Au2MnSiSe4 (I-42m)

This crystal was modelled from Cu2MnSiSe4 (I-42m) by replacing Cu by Au.

Quantum ESPRESSO relaxed the cell in PBEsol, with GBRV 1.5 ultrasoft PBEsol pseudopotentials, cutoffs of 45 Ry for the orbitals and 360 Ry for the density, and Gaussian smearing of 0.1 eV. A copy was also relaxed with the machine-learned potential MACE-MPA-0 and r2SCAN (VASP).

Computing times, on virtual CPUs of a shared AMD EPYC server
Method | k-points | One run
PBEsol (Quantum ESPRESSO) | 10×10×10 | 6.2 min on 16 CPUs
r2SCAN (VASP) | 10×10×10 | not given
HSE06 (VASP) | 5×5×5 | not given
MACE-MPA-0 | n/a | under 1 s on 1 CPU
PBEsol+DMFT (w2dynamics) | 6×6×6 | not given
One run is the wall time to compute the 8-atom cell from scratch, at fixed geometry with those k-points, plus any analysis of its bands, orbitals and charges, which differs between methods. DMFT's k-points and times are for primitive cells, which can have fewer atoms, and one run covers its bands and all the iterations of its loop.

A machine-learned potential finds that this structure, once disturbed, distorts and gains at least 32 meV per atom. The formation energy's elemental references include antiferromagnetic fcc Mn. The density of states is a broadened average over interpolated bands, and can be 20% or more from the value at the Fermi level itself. The spins were started parallel, and another order may lie lower.

Property | PBEsol | MACE-MPA-0 | r2SCAN
Formation energy (eV/atom) | −0.116 | −0.212 | n/a
Spin moment per atom (μB) | 0.62 | n/a | 0.63
Volume per atom (Å³) | 23.67 | 24.83 | 24.44
Density of states at E_F (states/eV per atom) | 0.07 | n/a | n/a

It has no band gap in PBEsol. Dynamical mean-field theory (PBEsol+DMFT in w2dynamics; U = 6 eV and J = 0.76 eV on Mn d; a static U of 3 eV on Se p) describes the paramagnet at 600 K. Such results depend on U and J, and a gap is typically 0.6 eV off. The paramagnet is an insulator, whose gap is set by a wide band with few states. It has a gap of about 0.4 eV and unscreened d moments of up to 4.8 μB.

At 0 K, MACE-MPA-0 finds a vibration that is very soft or unstable.

Tetragonal, I-42m (No. 121), with a = 5.721 Å, c = 11.574 Å
Si 2b (0, 0, 1/2)
Mn 2a (0, 0, 0)
Au 4d (0, 1/2, 1/4)
Se 8i (0.265, 0.265, 0.1145)